Relaxed structures: TiNbO4

Films of TiNbO4 with (100) faces were cut to different thicknesses. Each has the bulk's composition, and bare surfaces. Indices refer to the conventional cell of the ordered crystal (Cmmm). On the tetragonal axes of the simpler crystal in which Ti and Nb aren't told apart, (100) is of the type {110}. The in-plane lattice was held at the bulk's, and all atoms relaxed.

The (100) surface of TiNbO4 (Cmmm), 16.6 Å film, relaxed in PBEsol:
30
Lattice="2.952 0 0 0 6.7588 0 0 0 28.8437" pbc="T T F"
O 1.476 0 6.484
Ti 0 0 7.53
O 0 2.06 7.504
O 0 4.698 7.504
Nb 1.476 3.379 7.947
O 1.476 0 9.063
O 1.476 3.379 9.795
Nb 1.476 0 10.989
O 0 1.417 11.085
O 0 5.342 11.085
Ti 0 3.379 11.197
O 1.476 3.379 12.428
O 1.476 0 13.12
Ti 0 0 14.422
O 0 1.999 14.422
Nb 1.476 3.379 14.422
O 0 4.76 14.422
O 1.476 0 15.723
O 1.476 3.379 16.416
Ti 0 3.379 17.647
O 0 1.417 17.759
O 0 5.342 17.759
Nb 1.476 0 17.855
O 1.476 3.379 19.049
O 1.476 0 19.781
Nb 1.476 3.379 20.897
Ti 0 0 21.314
O 0 2.06 21.34
O 0 4.698 21.34
O 1.476 0 22.36
